Relaxed structures: TaNb2WC2

One point defect at a time was put into TaNb2WC2: C vacancy (next to 3 Nb and 3 W); C vacancy (next to 3 Nb and 3 Ta); Ta vacancy. The perfect cell has 24 atoms. Its lattice was held, and the atoms relaxed.

TaNb2WC2 (P3m1), relaxed in PBE (Quantum ESPRESSO):
{"group": "P3m1", "cell": {"a": 3.118, "c": 9.767}, "sites": [["C", "1b", "1/3", "2/3", 0.0064], ["C", "1b", "1/3", "2/3", 0.4978], ["Nb", "1c", "2/3", "1/3", 0.3688], ["Nb", "1c", "2/3", "1/3", 0.8785], ["Ta", "1a", 0, 0, 0.6243], ["W", "1a", 0, 0, 0.1243]]}

A neutral C vacancy (next to 3 Nb and 3 W) in TaNb2WC2 (P3m1), 24-atom cell, relaxed in PBE (Quantum ESPRESSO):
{"group": "P3m1", "cell": {"a": 6.235, "c": 9.767}, "sites": [["C", "1a", 0, 0, 0.5023], ["C", "3d", 0.0006, 0.5003, 0.5026], ["C", "3d", 0.5005, 0.001, 0.9932], ["Nb", "1c", "2/3", "1/3", 0.1206], ["Nb", "1c", "2/3", "1/3", 0.6354], ["Nb", "3d", 0.1663, 0.3327, 0.1221], ["Nb", "3d", 0.1666, 0.3333, 0.6312], ["Ta", "1b", "1/3", "2/3", 0.3734], ["Ta", "3d", 0.3337, 0.1668, 0.3755], ["W", "1b", "1/3", "2/3", 0.8767], ["W", "3d", 0.3349, 0.1674, 0.8746]]}

A neutral C vacancy (next to 3 Nb and 3 Ta) in TaNb2WC2 (P3m1), 24-atom cell, relaxed in PBE (Quantum ESPRESSO):
{"group": "P3m1", "cell": {"a": 6.235, "c": 9.767}, "sites": [["C", "1a", 0, 0, 0.9938], ["C", "3d", 0, 0.5, 0.9931], ["C", "3d", 0.0006, 0.5003, 0.5022], ["Nb", "1c", "2/3", "1/3", 0.1233], ["Nb", "1c", "2/3", "1/3", 0.6301], ["Nb", "3d", 0.1669, 0.3338, 0.1216], ["Nb", "3d", 0.1695, 0.339, 0.6332], ["Ta", "1b", "1/3", "2/3", 0.3771], ["Ta", "3d", 0.3366, 0.1683, 0.3744], ["W", "1b", "1/3", "2/3", 0.8721], ["W", "3d", 0.3329, 0.1665, 0.8759]]}

A neutral Ta vacancy in TaNb2WC2 (P3m1), 24-atom cell, relaxed in PBE (Quantum ESPRESSO):
{"group": "P3m1", "cell": {"a": 6.235, "c": 9.767}, "sites": [["C", "1c", "2/3", "1/3", 0.4988], ["C", "1c", "2/3", "1/3", 0.9976], ["C", "3d", 0.1672, 0.3344, 0.9928], ["C", "3d", 0.1715, 0.3431, 0.5036], ["Nb", "1b", "1/3", "2/3", 0.124], ["Nb", "1b", "1/3", "2/3", 0.6407], ["Nb", "3d", 0.3279, 0.164, 0.6256], ["Nb", "3d", 0.3296, 0.1648, 0.1211], ["Ta", "3d", 0.0061, 0.503, 0.377], ["W", "1a", 0, 0, 0.8748], ["W", "3d", 0.5004, 0.0007, 0.8762]]}
